Relaxed structures: CoSi2

In CoSi2, one Co atom in 8 was replaced by Ti, Cr or Mo. All runs used one cell of 24 atoms, in which the atoms and the lattice relaxed.

Ti substituting for Co in CoSi2 (Fm-3m), 1 in 8, relaxed in r2SCAN:
{"group": "I-42m", "cell": {"a": 7.713, "c": 10.471}, "sites": [["Co", "2a", 0, 0, 0], ["Co", "4c", 0, 0.5, 0], ["Co", "8i", 0.2092, 0.2092, 0.7329], ["Si", "16j", 0.0218, 0.2512, 0.1238], ["Si", "16j", 0.0449, 0.27, 0.3663], ["Ti", "2b", 0, 0, 0.5]]}

Ti substituting for Co in CoSi2 (Fm-3m), 1 in 8, relaxed in PBEsol:
{"group": "I-42m", "cell": {"a": 7.713, "c": 10.421}, "sites": [["Co", "2a", 0, 0, 0], ["Co", "4c", 0, 0.5, 0], ["Co", "8i", 0.2077, 0.2077, 0.2671], ["Si", "16j", 0.0229, 0.2515, 0.8761], ["Si", "16j", 0.0454, 0.2698, 0.6328], ["Ti", "2b", 0, 0, 0.5]]}

Ti substituting for Co in CoSi2 (Fm-3m), 1 in 8, relaxed in HSE06:
{"group": "I-42m", "cell": {"a": 7.687, "c": 10.421}, "sites": [["Co", "2a", 0, 0, 0], ["Co", "4c", 0, 0.5, 0], ["Co", "8i", 0.2093, 0.2093, 0.7319], ["Si", "16j", 0.0213, 0.2509, 0.1239], ["Si", "16j", 0.0451, 0.2702, 0.3659], ["Ti", "2b", 0, 0, 0.5]]}

Ti substituting for Co in CoSi2 (Fm-3m), 1 in 8, relaxed in HSEsol:
{"group": "I-42m", "cell": {"a": 7.64, "c": 10.369}, "sites": [["Co", "2a", 0, 0, 0], ["Co", "4c", 0, 0.5, 0], ["Co", "8i", 0.2097, 0.2097, 0.732], ["Si", "16j", 0.021, 0.2506, 0.1238], ["Si", "16j", 0.0445, 0.2701, 0.3661], ["Ti", "2b", 0, 0, 0.5]]}

Cr substituting for Co in CoSi2 (Fm-3m), 1 in 8, relaxed in r2SCAN:
{"group": "I-42m", "cell": {"a": 7.698, "c": 10.279}, "sites": [["Co", "2b", 0, 0, 0.5], ["Co", "4c", 0, 0.5, 0], ["Co", "8i", 0.2153, 0.2153, 0.7609], ["Cr", "2a", 0, 0, 0], ["Si", "16j", 0.0201, 0.253, 0.376], ["Si", "16j", 0.0354, 0.2636, 0.127]]}

Cr substituting for Co in CoSi2 (Fm-3m), 1 in 8, relaxed in PBEsol:
{"group": "I-42m", "cell": {"a": 7.696, "c": 10.259}, "sites": [["Co", "2b", 0, 0, 0.5], ["Co", "4c", 0, 0.5, 0], ["Co", "8i", 0.2145, 0.2145, 0.7609], ["Cr", "2a", 0, 0, 0], ["Si", "16j", 0.0207, 0.253, 0.3759], ["Si", "16j", 0.0355, 0.2634, 0.1267]]}

Cr substituting for Co in CoSi2 (Fm-3m), 1 in 8, relaxed in HSE06:
{"group": "I-42m", "cell": {"a": 7.693, "c": 10.163}, "sites": [["Co", "2b", 0, 0, 0.5], ["Co", "4c", 0, 0.5, 0], ["Co", "8i", 0.2116, 0.2116, 0.7636], ["Cr", "2a", 0, 0, 0], ["Si", "16j", 0.0214, 0.2532, 0.3761], ["Si", "16j", 0.039, 0.2651, 0.1274]]}

Cr substituting for Co in CoSi2 (Fm-3m), 1 in 8, relaxed in HSEsol:
{"group": "I-42m", "cell": {"a": 7.643, "c": 10.118}, "sites": [["Co", "2b", 0, 0, 0.5], ["Co", "4c", 0, 0.5, 0], ["Co", "8i", 0.2123, 0.2123, 0.7633], ["Cr", "2a", 0, 0, 0], ["Si", "16j", 0.021, 0.2531, 0.3761], ["Si", "16j", 0.0382, 0.2649, 0.1273]]}

Mo substituting for Co in CoSi2 (Fm-3m), 1 in 8, relaxed in r2SCAN:
{"group": "I-42m", "cell": {"a": 7.765, "c": 10.256}, "sites": [["Co", "2a", 0, 0, 0], ["Co", "4c", 0, 0.5, 0], ["Co", "8i", 0.2074, 0.2074, 0.2642], ["Mo", "2b", 0, 0, 0.5], ["Si", "16j", 0.0248, 0.2532, 0.8769], ["Si", "16j", 0.0439, 0.271, 0.6308]]}

Mo substituting for Co in CoSi2 (Fm-3m), 1 in 8, relaxed in PBEsol:
{"group": "I-42m", "cell": {"a": 7.763, "c": 10.225}, "sites": [["Co", "2a", 0, 0, 0], ["Co", "4c", 0, 0.5, 0], ["Co", "8i", 0.2063, 0.2063, 0.2643], ["Mo", "2b", 0, 0, 0.5], ["Si", "16j", 0.0255, 0.2531, 0.8768], ["Si", "16j", 0.0442, 0.2709, 0.6305]]}

Mo substituting for Co in CoSi2 (Fm-3m), 1 in 8, relaxed in HSE06:
{"group": "I-42m", "cell": {"a": 7.747, "c": 10.172}, "sites": [["Co", "2a", 0, 0, 0], ["Co", "4c", 0, 0.5, 0], ["Co", "8i", 0.206, 0.206, 0.2655], ["Mo", "2b", 0, 0, 0.5], ["Si", "16j", 0.025, 0.2533, 0.8771], ["Si", "16j", 0.045, 0.2715, 0.6308]]}

Mo substituting for Co in CoSi2 (Fm-3m), 1 in 8, relaxed in HSEsol:
{"group": "I-42m", "cell": {"a": 7.702, "c": 10.122}, "sites": [["Co", "2a", 0, 0, 0], ["Co", "4c", 0, 0.5, 0], ["Co", "8i", 0.2064, 0.2064, 0.2657], ["Mo", "2b", 0, 0, 0.5], ["Si", "16j", 0.0246, 0.253, 0.8771], ["Si", "16j", 0.0446, 0.2716, 0.6309]]}
